Relaxed structures: InGaN2

One point defect at a time was put into InGaN2: In vacancy; Ga-on-In antisite. The perfect cell has 32 atoms. Its lattice was held, and the atoms relaxed.

A neutral In vacancy in InGaN2 (P-4m2), 32-atom cell, spin-polarized, relaxed in PBE (VASP):
{"group": "I-42m", "cell": {"a": 9.555, "c": 9.682}, "sites": [["Ga", "16j", 0.0031, 0.2496, 0.7538], ["In", "2a", 0, 0, 0], ["In", "4c", 0, 0.5, 0], ["In", "8i", 0.2415, 0.2415, 0.5022], ["N", "8i", 0.1287, 0.1287, 0.8658], ["N", "8i", 0.1296, 0.1296, 0.3458], ["N", "16j", 0.1236, 0.3742, 0.6398]]}

A neutral Ga-on-In antisite in InGaN2 (P-4m2), 32-atom cell, relaxed in PBE (VASP):
{"group": "I-42m", "cell": {"a": 9.555, "c": 9.682}, "sites": [["Ga", "2b", 0, 0, 0.5], ["Ga", "16j", 0.0012, 0.2477, 0.7473], ["In", "2a", 0, 0, 0], ["In", "4c", 0, 0.5, 0], ["In", "8i", 0.248, 0.248, 0.5], ["N", "8i", 0.1162, 0.1162, 0.3706], ["N", "8i", 0.1259, 0.1259, 0.8607], ["N", "16j", 0.1241, 0.373, 0.141]]}
